Relaxed structures: HfZr3O8

Shear strain was applied to HfZr3O8 between [100] and [010]. The strain is the decrease of the right angle between them, in hundredths of a radian. Indices refer to the conventional cell of the ordered crystal (Pmm2). On the tetragonal axes of the simpler crystal in which Zr and Hf aren't told apart, [010] is of the type <100> and [100] is of the type <100>. Only the atoms relaxed in the strained cells.

HfZr3O8 (Pmm2), +2.25% shear strain between [100] and [010], relaxed in PBE (VASP):
{"group": "P2", "cell": {"a": 3.615, "b": 5.267, "c": 7.228, "beta": 91.29}, "sites": [["Hf", "1d", 0.5, 0.4985, 0.5], ["O", "1a", 0, 0.3061, 0], ["O", "1a", 0, 0.8065, 0], ["O", "1b", 0, 0.3086, 0.5], ["O", "1b", 0, 0.8041, 0.5], ["O", "2e", 0.4995, 0.6927, 0.2516], ["O", "2e", 0.4999, 0.1947, 0.2529], ["Zr", "1c", 0.5, 0.5013, 0], ["Zr", "2e", 0.0001, 0, 0.251]]}

HfZr3O8 (Pmm2), +4.5% shear strain between [100] and [010], relaxed in PBE (VASP):
{"group": "P2", "cell": {"a": 3.616, "b": 5.267, "c": 7.229, "beta": 92.58}, "sites": [["Hf", "1d", 0.5, 0.4984, 0.5], ["O", "1a", 0, 0.3067, 0], ["O", "1a", 0, 0.8072, 0], ["O", "1b", 0, 0.3091, 0.5], ["O", "1b", 0, 0.8047, 0.5], ["O", "2e", 0.4989, 0.6921, 0.2516], ["O", "2e", 0.4997, 0.1941, 0.2529], ["Zr", "1c", 0.5, 0.5014, 0], ["Zr", "2e", 0.0002, 0, 0.251]]}

HfZr3O8 (Pmm2), +6.75% shear strain between [100] and [010], relaxed in PBE (VASP):
{"group": "P2", "cell": {"a": 3.617, "b": 5.267, "c": 7.231, "beta": 93.87}, "sites": [["Hf", "1d", 0.5, 0.4984, 0.5], ["O", "1a", 0, 0.3078, 0], ["O", "1a", 0, 0.8083, 0], ["O", "1b", 0, 0.31, 0.5], ["O", "1b", 0, 0.8055, 0.5], ["O", "2e", 0.4983, 0.6911, 0.2516], ["O", "2e", 0.4995, 0.1931, 0.2529], ["Zr", "1c", 0.5, 0.5014, 0], ["Zr", "2e", 0.0003, 0, 0.2511]]}
